Tetragonal MnFe2CoPt2 from first principles

The starting structure is that of FePt (P4/mmm), with 1/3 of the Fe replaced by Co and 1/3 of the Pt replaced by Mn in one ordered arrangement.

How was it computed?
Structure relaxed by PBEsol in the program VASP. Also run on that structure: rMS-RPBEl (VASP) and r2SCAN (GPAW). Relaxed separately: the machine-learned potential MACE-MPA-0.

Computing times, on virtual CPUs of a shared Intel Xeon server
Method | k-points | One run
PBEsol (VASP) | 14×14×4 | not given
rMS-RPBEl (VASP) | 14×14×4 | not given
r2SCAN (GPAW) | 14×14×4 | 8.8 min on 8 CPUs
MACE-MPA-0 | n/a | under 1 s on 1 CPU
PBEsol+DMFT (w2dynamics) | 14×14×4 | not given
One run is the wall time to compute the 6-atom cell from scratch, at fixed geometry with those k-points, plus any analysis of its bands, orbitals and charges, which differs between methods. DMFT's k-points and times are for primitive cells, which can have fewer atoms, and one run covers its bands and all the iterations of its loop.

The formation energy's elemental references include antiferromagnetic fcc Mn. rMS-RPBEl is a regularised meta-GGA “made simple”, meant for molecules on metals. The density of states is a broadened average over interpolated bands, and can be 20% or more from the value at the Fermi level itself. The spins were started parallel, and another order may lie lower.

Where are the atoms?
The crystal is tetragonal (P4mm). Its primitive cell in POSCAR format:
MnFe2CoPt2
1.0
2.6116 0 0
0 2.6116 0
0 0 10.8086
Mn Fe Co Pt
1 2 1 2
Direct
0.5 0.5 0.8282
0 0 0.9831
0 0 0.3352
0 0 0.6846
0.5 0.5 0.1583
0.5 0.5 0.5106

What does the calculation predict?
Property | Method and value
Formation energy (eV/atom) | MACE-MPA-0 gives −0.081
Spin moment per atom (μB) | rMS-RPBEl gives 1.72, r2SCAN gives 1.94
Volume per atom (Å³) | MACE-MPA-0 gives 13.14
Bulk modulus (GPa) | MACE-MPA-0 gives 154
Density of states at E_F (states/eV per atom) | rMS-RPBEl gives 0.88, r2SCAN gives 0.46

Dynamical mean-field theory (PBEsol+DMFT in w2dynamics; U = 7.3 eV and J = 0.88 eV on Co d; U = 6.6 eV and J = 0.82 eV on Fe d; U = 6 eV and J = 0.76 eV on Mn d) describes the paramagnet at 600 K. Such results depend on U and J. The paramagnet is a bad metal, in which d electrons of Fe scatter too strongly to form quasiparticles, so it has no mass enhancement. It has unscreened d moments of up to 2.4 μB.

What is known of its stability?
At 0 K, MACE-MPA-0 finds no imaginary vibration at the zone centre.